Tetragonal NaCa2GaO4 from first principles

NaCa2GaO4 was built from NaCd2GaO4 (I-42m) by replacing Cd by Ca.

How was it computed?
PBEsol: plane-wave DFT (VASP), gave the structure
HSE06: hybrid DFT (VASP), relaxed for itself
MACE-MPA-0: machine-learned potential, relaxed for itself
r2SCAN: meta-GGA DFT (VASP), relaxed for itself

Computing times, on virtual CPUs of a shared Intel Xeon server
Method | k-points | One run
PBEsol (VASP) | 7×7×7 | 1.9 min on 1 CPU
r2SCAN (VASP) | 7×7×7 | 4.5 min on 1 CPU
HSE12 (VASP) | 3×3×3 | 3.2 min on 16 CPUs
HSE06 (VASP) | 3×3×3 | 5.1 min on 16 CPUs
RPA@r2SCAN (VASP) | n/a | 63 min on 16 CPUs
MACE-MPA-0 | n/a | under 1 s on 1 CPU
One run is the wall time to compute the 8-atom cell from scratch, at fixed geometry with those k-points, plus any analysis of its bands, orbitals and charges, which differs between methods. Semilocal runs correct the energies, forces and stresses of HSE12 (VASP) and HSE06 (VASP) for a coarse k-mesh, and a single run's time leaves them out. The RPA's time for a cell covers about twenty starts of its program, on the primitive cell and several k-meshes, which count as one run.

The HSE06 k-mesh is coarse, which can put its gap about 0.1 eV off.

Where are the atoms?
The crystal is tetragonal (I-42m). Its primitive cell in fractional coordinates:
a, b, c = 5.491, 5.491, 5.491 Å; α, β, γ = 119.86°, 119.86°, 90.25°
O 0.1743 0.5989 0
O 0.4011 0.4011 0.5754
O 0.5989 0.1743 0
O 0.8257 0.8257 0.4246
Na 0 0 0
Ga 0.5 0.5 0
Ca 0.25 0.75 0.5
Ca 0.75 0.25 0.5

Na has 4 O at 2.41 Å; Ca has 4 O at 2.23 Å; Ga has 4 O at 1.87 Å.

What does the calculation predict?
Property | PBEsol | HSE06 | MACE-MPA-0 | r2SCAN
Band gap (eV) | 3.02 | 4.63 | n/a | 3.61
Formation energy (eV/atom) | −2.403 | −2.409 | −2.463 | −2.554
Volume per atom (Å³) | 14.67 | 15.10 | 15.92 | 14.69
Mean static permittivity | 8.5 | n/a | n/a | n/a
Bulk modulus (GPa) | n/a | n/a | 59 | n/a
Harmonic-mean electron mass (m_e) | 0.385 | 0.399 | n/a | 0.400
Harmonic-mean hole mass (m_e) | 3.43 | n/a | n/a | n/a

In PBEsol the gap is indirect; the valence edge is mainly O p.

What is known of its stability?
At 0 K, PBEsol finds almost no stiffness against one strain. The RPA's numerical error is about 5 meV per atom in a crystal with a clear gap and 15 in one without, or at times three times that, so it doesn't resolve smaller differences. In RPA@r2SCAN (VASP), at the PBEsol geometry and so with some strain energy, this crystal's formation energy from the elements is −2.562 eV/atom.